Monoclinic PtNiAu2 from first principles

This crystal was derived from PtPdAu2 (P2/m; itself made from PdAu by substitution) by replacing Pd by Ni.

Method
PBE: plane-wave DFT (Quantum ESPRESSO), gave the structure
MACE-MPA-0: machine-learned potential, relaxed for itself
LDA: all-electron DFT (FLEUR), at the PBE geometry

Computing times, on virtual CPUs of a shared server
Method | k-points | One run
PBE (Quantum ESPRESSO) | 8×13×8 | 2.2 min on 12 CPUs
LDA (FLEUR) | 8×13×8 | not given
MACE-MPA-0 | n/a | under 1 s on 1 CPU
One run is the wall time to compute the 4-atom cell from scratch, at fixed geometry with those k-points, plus any analysis of its bands, orbitals and charges, which differs between methods.

The density of states is a broadened average over interpolated bands, and can be 20% or more from the value at the Fermi level itself. The Fermi velocity is from interpolated bands, which at times puts it 10 to 20% too low. Bulk PtNiAu2 was computed with parallel spins. At its relaxed geometry under PBE, one antiparallel start ends about 65 meV per magnetic atom higher, and no other order was tried.

Structure
{"space_group": "P2/m (No. 10)", "abc_angstrom": [4.836, 2.845, 4.841], "angles": [90, 109.3, 90], "sites": [["Ni", "1e", 0.5, 0.5, 0], ["Pt", "1g", 0.5, 0, 0.5], ["Au", "1a", 0, 0, 0], ["Au", "1f", 0, 0.5, 0.5]]}

Stability
At 0 K, MACE-MPA-0 finds no imaginary vibration in a supercell of 64 atoms. In PBE it is unstable against its elements.

Properties
Property | PBE | MACE-MPA-0 | LDA
Formation energy (eV/atom) | 0.091 | 0.100 | n/a
Spin moment per atom (μB) | 0.14 | n/a | 0.09
Volume per atom (Å³) | 15.72 | 15.80 | n/a
Bulk modulus (GPa) | n/a | 170 | n/a
Density of states at E_F (states/eV per atom) | 0.97 | n/a | 1.00
Mean Fermi velocity (10⁵ m/s) | 3.3 | n/a | 3.2

It has no band gap in PBE, and the states at the Fermi level are mainly Ni d and Pt d.